Relaxed structures: LaNi3Zn2

One point defect at a time was put into LaNi3Zn2: La vacancy; Zn-on-La antisite. The perfect cell has 36 atoms. Its lattice was held, and the atoms relaxed.

LaNi3Zn2 (P6/mmm), relaxed in r2SCAN (VASP):
{"group": "P6/mmm", "cell": {"a": 5.252, "c": 3.832}, "sites": [["La", "1a", 0, 0, 0], ["Ni", "3g", 0, 0.5, 0.5], ["Zn", "2c", "1/3", "2/3", 0]]}

LaNi3Zn2 (P6/mmm), relaxed in PBEsol (VASP):
{"group": "P6/mmm", "cell": {"a": 5.201, "c": 3.825}, "sites": [["La", "1a", 0, 0, 0], ["Ni", "3g", 0, 0.5, 0.5], ["Zn", "2c", "1/3", "2/3", 0]]}

A neutral La vacancy in LaNi3Zn2 (P6/mmm), 36-atom cell, relaxed in r2SCAN (VASP):
{"group": "R-3m", "cell": {"a": 9.097, "c": 22.99}, "sites": [["La", "3b", 0, 0, 0.5], ["La", "6c", 0, 0, 0.1065], ["La", "6c", 0, 0, 0.3216], ["Ni", "18h", 0.0068, 0.5034, 0.0812], ["Ni", "18h", 0.0228, 0.5114, 0.4171], ["Ni", "18h", 0.029, 0.5145, 0.2486], ["Zn", "18f", 0, 0.3038, 0], ["Zn", "18g", 0, 0.3415, 0.5]]}

A neutral La vacancy in LaNi3Zn2 (P6/mmm), 36-atom cell, relaxed in PBEsol (VASP):
{"group": "R-3m", "cell": {"a": 9.008, "c": 22.947}, "sites": [["La", "3b", 0, 0, 0.5], ["La", "6c", 0, 0, 0.1062], ["La", "6c", 0, 0, 0.3232], ["Ni", "18h", 0.0058, 0.5029, 0.0809], ["Ni", "18h", 0.0243, 0.5122, 0.417], ["Ni", "18h", 0.0289, 0.5144, 0.2485], ["Zn", "18f", 0, 0.3032, 0], ["Zn", "18g", 0, 0.3416, 0.5]]}

A neutral Zn-on-La antisite in LaNi3Zn2 (P6/mmm), 36-atom cell, relaxed in r2SCAN (VASP):
{"group": "R3m", "cell": {"a": 9.097, "c": 22.99}, "sites": [["La", "3a", 0, 0, 0.1797], ["La", "3a", 0, 0, 0.3404], ["La", "3a", 0, 0, 0.5028], ["La", "3a", 0, 0, 0.6972], ["La", "3a", 0, 0, 0.9058], ["Ni", "9b", 0.0085, 0.5042, 0.7491], ["Ni", "9b", 0.016, 0.508, 0.0761], ["Ni", "9b", 0.0323, 0.5162, 0.2457], ["Ni", "9b", 0.1688, 0.3376, 0.2475], ["Ni", "9b", 0.1795, 0.359, 0.9127], ["Ni", "9b", 0.1799, 0.3599, 0.7466], ["Zn", "3a", 0, 0, 0.0489], ["Zn", "18c", 0.0197, 0.3512, 0.6621], ["Zn", "18c", 0.024, 0.3554, 0.495]]}

A neutral Zn-on-La antisite in LaNi3Zn2 (P6/mmm), 36-atom cell, relaxed in PBEsol (VASP):
{"group": "R3m", "cell": {"a": 9.008, "c": 22.947}, "sites": [["La", "3a", 0, 0, 0.0965], ["La", "3a", 0, 0, 0.3069], ["La", "3a", 0, 0, 0.5008], ["La", "3a", 0, 0, 0.663], ["La", "3a", 0, 0, 0.824], ["Ni", "9b", 0.0037, 0.5018, 0.0883], ["Ni", "9b", 0.0239, 0.5119, 0.5888], ["Ni", "9b", 0.0268, 0.5134, 0.4229], ["Ni", "9b", 0.17, 0.34, 0.5861], ["Ni", "9b", 0.1744, 0.3489, 0.2597], ["Ni", "9b", 0.1833, 0.3665, 0.0897], ["Zn", "3a", 0, 0, 0.9545], ["Zn", "18c", 0.0013, 0.3143, 0.0066], ["Zn", "18c", 0.0021, 0.3111, 0.1736]]}
